Relaxed structures: Sn5SSe2Te2

In Sn5SSe2Te2, every Sn atom was replaced by Cd or Pb. Each began in the structure of Sn5SSe2Te2, and the atoms and the lattice relaxed within its symmetry.

Pb5SSe2Te2 (Imm2), held on the lattice of Sn5SSe2Te2, relaxed in PBEsol (VASP):
{"group": "Imm2", "cell": {"a": 4.263, "b": 6.077, "c": 21.376}, "sites": [["Pb", "2a", 0, 0, 0.0018], ["Pb", "2a", 0, 0, 0.2141], ["Pb", "2a", 0, 0, 0.3976], ["Pb", "2a", 0, 0, 0.5954], ["Pb", "2a", 0, 0, 0.7906], ["S", "2b", 0, 0.5, 0.8044], ["Se", "2b", 0, 0.5, 0.1948], ["Se", "2b", 0, 0.5, 0.9973], ["Te", "2b", 0, 0.5, 0.3963], ["Te", "2b", 0, 0.5, 0.6077]]}
